Relaxed structures: Mg5ZnO6

In Mg5ZnO6, every O atom was replaced by S or Se. Each began in the structure of Mg5ZnO6, and the atoms and the lattice relaxed within its symmetry.

Mg5ZnO6 (Cmmm), relaxed in PBE (CP2K):
{"group": "Cmmm", "cell": {"a": 4.274, "b": 12.832, "c": 4.274}, "sites": [["Mg", "2a", 0, 0, 0], ["Mg", "4i", 0, 0.3333, 0], ["Mg", "4j", 0, 0.1664, 0.5], ["O", "2b", 0, 0.5, 0], ["O", "2d", 0, 0, 0.5], ["O", "4i", 0, 0.166, 0], ["O", "4j", 0, 0.3308, 0.5], ["Zn", "2c", 0, 0.5, 0.5]]}

Mg5ZnS6 (Cmmm), relaxed in PBEsol (VASP):
{"group": "Cmmm", "cell": {"a": 5.156, "b": 15.452, "c": 5.155}, "sites": [["Mg", "2a", 0, 0, 0], ["Mg", "4i", 0, 0.3342, 0], ["Mg", "4j", 0, 0.1662, 0.5], ["S", "2b", 0, 0.5, 0], ["S", "2d", 0, 0, 0.5], ["S", "4i", 0, 0.1673, 0], ["S", "4j", 0, 0.3365, 0.5], ["Zn", "2c", 0, 0.5, 0.5]]}
